Relaxed structures from a DFT study of interstitial Ti in Ge (Fd-3m)

They can include metastable forms and reference structures, such as a clean host or a free molecule. Learned potentials proposed many of the starting structures, and made any amorphous part.

A periodic cell (Ge54Ti, charge -1, net moment 3 μB), relaxed in DD-RSH-CAM:
55
Lattice="8.5147 -8.5147 0 8.5147 0 8.5147 0 -8.5147 8.5147" pbc="T T T"
Ge 7.795 -6.367 2.136
Ge 4.977 -3.565 2.126
Ge 2.081 -0.764 2.082
Ge 9.219 -10.645 3.6
Ge 6.381 -7.806 3.556
Ge 3.542 -4.972 3.557
Ge 10.637 -6.332 4.909
Ge 5.004 -0.779 4.919
Ge 7.795 -9.218 4.983
Ge 4.965 -6.384 4.968
Ge 2.131 -3.559 4.986
Ge 7.805 -3.546 4.955
Ge 9.208 -13.492 6.406
Ge 6.364 -10.665 6.39
Ge 12.076 -10.637 6.394
Ge 3.537 -7.808 6.39
Ge 9.254 -7.779 6.361
Ge 6.39 -4.962 6.394
Ge 7.807 -12.053 7.804
Ge 4.963 -9.226 7.79
Ge 10.668 -9.197 7.775
Ge 2.125 -6.386 7.803
Ge 7.814 -6.389 7.782
Ge 13.504 -6.374 7.795
Ge 4.96 -3.556 7.804
Ge 10.572 -3.447 7.841
Ge 7.864 -0.777 7.851
Ge 9.216 -16.297 9.25
Ge 6.398 -13.48 9.227
Ge 12.055 -13.484 9.241
Ge 3.572 -10.64 9.249
Ge 9.246 -10.62 9.205
Ge 14.87 -10.644 9.249
Ge 6.391 -7.808 9.215
Ge 12.085 -7.795 9.221
Ge 9.229 -4.984 9.228
Ge 10.638 -12.051 10.625
Ge 7.813 -9.225 10.609
Ge 13.468 -9.221 10.64
Ge 4.98 -6.377 10.611
Ge 10.651 -6.39 10.62
Ge 7.86 -3.499 10.584
Ge 12.015 -16.417 12.005
Ge 14.975 -13.408 12.022
Ge 6.419 -10.653 12.045
Ge 9.22 -13.451 12.066
Ge 12.05 -10.651 12.074
Ge 9.217 -7.808 12.053
Ti 13.46 -14.933 13.463
Ge 13.435 -12.082 13.485
Ge 10.636 -9.217 13.455
Ge 7.816 -6.413 13.48
Ge 9.212 -10.623 14.886
Ge 14.945 -16.425 15.009
Ge 11.948 -13.447 15.05
